Relaxed structures: HfTaNbC3

One point defect at a time was put into HfTaNbC3: Hf vacancy; Ta-on-Hf antisite. The perfect cell has 24 atoms. Its lattice was held, and the atoms relaxed.

HfTaNbC3 (P3m1), relaxed in r2SCAN (VASP):
{"group": "P3m1", "cell": {"a": 3.202, "c": 7.821}, "sites": [["C", "1a", 0, 0, 0.164], ["C", "1b", "1/3", "2/3", 0.8406], ["C", "1c", "2/3", "1/3", 0.4955], ["Hf", "1a", 0, 0, 0.6655], ["Nb", "1b", "1/3", "2/3", 0.3278], ["Ta", "1c", "2/3", "1/3", 0.0065]]}

A neutral Hf vacancy in HfTaNbC3 (P3m1), 24-atom cell, relaxed in r2SCAN (VASP):
{"group": "P3m1", "cell": {"a": 6.404, "c": 7.821}, "sites": [["C", "1a", 0, 0, 0.8353], ["C", "1b", "1/3", "2/3", 0.5023], ["C", "1c", "2/3", "1/3", 0.1612], ["C", "3d", 0.1702, 0.3403, 0.1509], ["C", "3d", 0.3402, 0.1701, 0.5131], ["C", "3d", 0.5003, 0.0006, 0.8349], ["Hf", "3d", 0.0002, 0.5001, 0.3344], ["Nb", "1c", "2/3", "1/3", 0.6784], ["Nb", "3d", 0.1625, 0.3249, 0.6612], ["Ta", "1b", "1/3", "2/3", 0.989], ["Ta", "3d", 0.325, 0.1625, 0.0053]]}

A neutral Hf vacancy in HfTaNbC3 (P3m1), 24-atom cell, relaxed in PBEsol (GPAW):
{"group": "P3m1", "cell": {"a": 6.363, "c": 7.784}, "sites": [["C", "1a", 0, 0, 0.8341], ["C", "1b", "1/3", "2/3", 0.5049], ["C", "1c", "2/3", "1/3", 0.1598], ["C", "3d", 0.1693, 0.3385, 0.1519], ["C", "3d", 0.338, 0.169, 0.5133], ["C", "3d", 0.5003, 0.0006, 0.8342], ["Hf", "3d", 0.0002, 0.5001, 0.3341], ["Nb", "1c", "2/3", "1/3", 0.6774], ["Nb", "3d", 0.1632, 0.3264, 0.6631], ["Ta", "1b", "1/3", "2/3", 0.9894], ["Ta", "3d", 0.3265, 0.1633, 0.0034]]}

A neutral Ta-on-Hf antisite in HfTaNbC3 (P3m1), 24-atom cell, relaxed in r2SCAN (VASP):
{"group": "P3m1", "cell": {"a": 6.404, "c": 7.821}, "sites": [["C", "1a", 0, 0, 0.8362], ["C", "1b", "1/3", "2/3", 0.5044], ["C", "1c", "2/3", "1/3", 0.1595], ["C", "3d", 0.0002, 0.5001, 0.8361], ["C", "3d", 0.1645, 0.3291, 0.1619], ["C", "3d", 0.3285, 0.1642, 0.5017], ["Hf", "3d", 0.0002, 0.5001, 0.334], ["Nb", "1c", "2/3", "1/3", 0.6685], ["Nb", "3d", 0.1661, 0.3321, 0.6715], ["Ta", "1a", 0, 0, 0.3365], ["Ta", "1b", "1/3", "2/3", 0.9963], ["Ta", "3d", 0.3324, 0.1662, 0.9942]]}

A neutral Ta-on-Hf antisite in HfTaNbC3 (P3m1), 24-atom cell, relaxed in PBEsol (GPAW):
{"group": "P3m1", "cell": {"a": 6.363, "c": 7.784}, "sites": [["C", "1a", 0, 0, 0.8349], ["C", "1b", "1/3", "2/3", 0.5066], ["C", "1c", "2/3", "1/3", 0.1585], ["C", "3d", 0.0001, 0.5001, 0.8348], ["C", "3d", 0.1643, 0.3287, 0.1613], ["C", "3d", 0.3282, 0.1641, 0.5037], ["Hf", "3d", 0.0002, 0.5001, 0.3341], ["Nb", "1c", "2/3", "1/3", 0.6683], ["Nb", "3d", 0.1661, 0.3323, 0.6711], ["Ta", "1a", 0, 0, 0.3355], ["Ta", "1b", "1/3", "2/3", 0.9972], ["Ta", "3d", 0.3326, 0.1663, 0.9947]]}
